Relaxed structures: SnO2

In SnO2, every Sn atom was replaced by Ge or Pt. Each began in the structure of SnO2, and the atoms and the lattice relaxed within its symmetry.

SnO2 (P42/mnm), relaxed in PBE (CP2K):
{"group": "P4_2/mnm", "cell": {"a": 4.847, "c": 3.29}, "sites": [["O", "4f", 0.1925, 0.8075, 0.5], ["Sn", "2a", 0, 0, 0]]}

PtO2 (P42/mnm), held on the lattice of SnO2, relaxed in PBE (CP2K):
{"group": "P4_2/mnm", "cell": {"a": 4.848, "c": 3.289}, "sites": [["O", "4f", 0.1903, 0.8097, 0.5], ["Pt", "2a", 0, 0, 0]]}
